Relaxed structures: Li3Bi

Films of Li3Bi with (0001) faces were cut to different thicknesses. Each has the bulk's composition, and bare surfaces. The in-plane lattice was held at the bulk's, and all atoms relaxed.

The (0001) surface of Li3Bi (P63/mmc), 4.3 Å film, relaxed in PBE (GPAW):
4
Lattice="4.7995 0 0 -2.3998 4.1565 0 0 0 15.7626" pbc="T T F"
Li 0 2.771 6.591
Li 0 0 7.881
Bi 2.4 1.386 7.881
Li 0 2.771 9.172

The (0001) surface of Li3Bi (P63/mmc), 8.5 Å film, relaxed in PBE (GPAW):
8
Lattice="4.7995 0 0 -2.3998 4.1565 0 0 0 20.0178" pbc="T T F"
Li 0 2.771 6.683
Bi 2.4 1.386 7.773
Li 0 0 8.052
Li 0 2.771 9.353
Li 2.4 1.386 10.665
Li 0 0 11.965
Bi 0 2.771 12.245
Li 2.4 1.386 13.335

The (0001) surface of Li3Bi (P63/mmc), 12.8 Å film, relaxed in PBE (GPAW):
12
Lattice="4.7995 0 0 -2.3998 4.1565 0 0 0 24.273" pbc="T T F"
Li 0 2.771 6.66
Bi 2.4 1.386 7.781
Li 0 0 8.037
Li 0 2.771 9.304
Li 2.4 1.386 10.724
Li 0 0 12.137
Bi 0 2.771 12.137
Li 2.4 1.386 13.549
Li 0 2.771 14.969
Li 0 0 16.236
Bi 2.4 1.386 16.492
Li 0 2.771 17.613

The (0001) surface of Li3Bi (P63/mmc), 17.0 Å film, relaxed in PBE (GPAW):
16
Lattice="4.7995 0 0 -2.3998 4.1565 0 0 0 28.5283" pbc="T T F"
Li 0 2.771 6.659
Bi 2.4 1.386 7.775
Li 0 0 8.034
Li 0 2.771 9.306
Li 2.4 1.386 10.712
Li 0 0 12.112
Bi 0 2.771 12.145
Li 2.4 1.386 13.502
Li 0 2.771 15.026
Li 0 0 16.416
Bi 2.4 1.386 16.383
Li 0 2.771 17.817
Li 2.4 1.386 19.222
Li 0 0 20.494
Bi 0 2.771 20.753
Li 2.4 1.386 21.869
